Relaxed structures: TaNbTe8

In TaNbTe8, every Te atom was replaced by S or Se. Each began in the structure of TaNbTe8, and the atoms and the lattice relaxed within its symmetry.

TaNbS8 (P422), relaxed in PBE (VASP):
{"group": "P422", "cell": {"a": 5.545, "c": 6.185}, "sites": [["Nb", "1a", 0, 0, 0], ["S", "8p", 0.1259, 0.3478, 0.7493], ["Ta", "1b", 0, 0, 0.5]]}

TaNbSe8 (P422), relaxed in PBE (VASP):
{"group": "P422", "cell": {"a": 5.997, "c": 6.479}, "sites": [["Nb", "1a", 0, 0, 0], ["Se", "8p", 0.1347, 0.3324, 0.7495], ["Ta", "1b", 0, 0, 0.5]]}
